Relaxed structures: CaInAs

Films of CaInAs were cut with (100) or (110) faces. Each has the bulk's composition, and bare surfaces. Indices refer to the conventional cell of the ordered crystal (P4/nmm). The in-plane lattice was held at the bulk's, and all atoms relaxed.

The (100) surface of CaInAs (P4/nmm), 12.5 Å film, relaxed in r2SCAN:
18
Lattice="4.202 0 0 0 9.2757 0 0 0 23.3811" pbc="T T F"
As 0 1.499 6.322
In 0 4.001 6.658
Ca 0 7.922 6.662
Ca 2.101 1.457 8.544
As 2.101 7.738 8.521
In 2.101 5.138 8.559
As 0 1.522 10.649
In 0 4.083 10.692
Ca 0 7.827 10.663
Ca 2.101 1.449 12.718
In 2.101 5.192 12.689
As 2.101 7.754 12.732
In 0 4.137 14.822
Ca 0 7.819 14.838
As 0 1.538 14.86
Ca 2.101 1.354 16.719
In 2.101 5.275 16.724
As 2.101 7.776 17.059

The (110) surface of CaInAs (P4/nmm), 11.7 Å film, relaxed in r2SCAN:
24
Lattice="9.2757 0 0 0 5.9426 0 0 0 21.8087" pbc="T T F"
As 7.745 1.486 6.281
As 1.531 4.457 6.281
Ca 1.422 1.486 6.519
Ca 7.854 4.457 6.519
In 5.235 1.486 6.625
In 4.041 4.457 6.625
As 1.524 1.486 9.438
Ca 7.844 1.486 9.389
Ca 1.431 4.457 9.389
As 7.752 4.457 9.438
In 4.074 1.486 9.476
In 5.202 4.457 9.476
In 5.202 1.486 12.333
In 4.074 4.457 12.333
Ca 1.431 1.486 12.419
As 7.752 1.486 12.371
As 1.524 4.457 12.371
Ca 7.844 4.457 12.419
In 4.041 1.486 15.184
In 5.235 4.457 15.184
Ca 7.854 1.486 15.289
Ca 1.422 4.457 15.289
As 1.531 1.486 15.528
As 7.745 4.457 15.528
